Relaxed structures: FePO3

One point defect at a time was put into FePO3: P vacancy; Fe vacancy. The perfect cell has 40 atoms. Its lattice was held, and the atoms relaxed.

FePO3 (R3m), spin-polarized, relaxed in PBEsol (GPAW):
{"group": "R3m", "cell": {"a": 5.454, "c": 7.373}, "sites": [["Fe", "3a", 0, 0, 0.5616], ["O", "9b", 0.1853, 0.3707, 0.457], ["P", "3a", 0, 0, 0.9136]]}

A neutral P vacancy in FePO3 (R3m), 40-atom cell, spin-polarized, relaxed in PBEsol (GPAW):
{"group": "R3m", "cell": {"a": 10.907, "c": 14.746}, "sites": [["Fe", "3a", 0, 0, 0.3192], ["Fe", "3a", 0, 0, 0.7786], ["Fe", "9b", 0.0021, 0.501, 0.2802], ["Fe", "9b", 0.1733, 0.3466, 0.1085], ["O", "9b", 0.0833, 0.1667, 0.2404], ["O", "9b", 0.0935, 0.187, 0.7272], ["O", "9b", 0.1491, 0.0745, 0.8944], ["O", "9b", 0.1586, 0.0793, 0.3821], ["O", "18c", 0.0877, 0.3972, 0.2284], ["O", "18c", 0.0941, 0.4101, 0.7291], ["P", "3a", 0, 0, 0.9555], ["P", "9b", 0.0133, 0.5067, 0.9537], ["P", "9b", 0.1684, 0.3369, 0.7899]]}

A neutral Fe vacancy in FePO3 (R3m), 40-atom cell, spin-polarized, relaxed in PBEsol (GPAW):
{"group": "R3m", "cell": {"a": 10.907, "c": 14.746}, "sites": [["Fe", "3a", 0, 0, 0.2877], ["Fe", "9b", 0.0003, 0.5001, 0.7852], ["Fe", "9b", 0.0146, 0.5073, 0.2848], ["O", "9b", 0.0916, 0.1831, 0.2339], ["O", "9b", 0.0969, 0.1938, 0.7226], ["O", "9b", 0.1476, 0.0738, 0.4003], ["O", "9b", 0.1582, 0.0791, 0.8899], ["O", "18c", 0.0907, 0.4029, 0.2312], ["O", "18c", 0.0966, 0.416, 0.7315], ["P", "3a", 0, 0, 0.4622], ["P", "3a", 0, 0, 0.886], ["P", "9b", 0.0008, 0.5004, 0.4528], ["P", "9b", 0.0028, 0.5014, 0.9612]]}
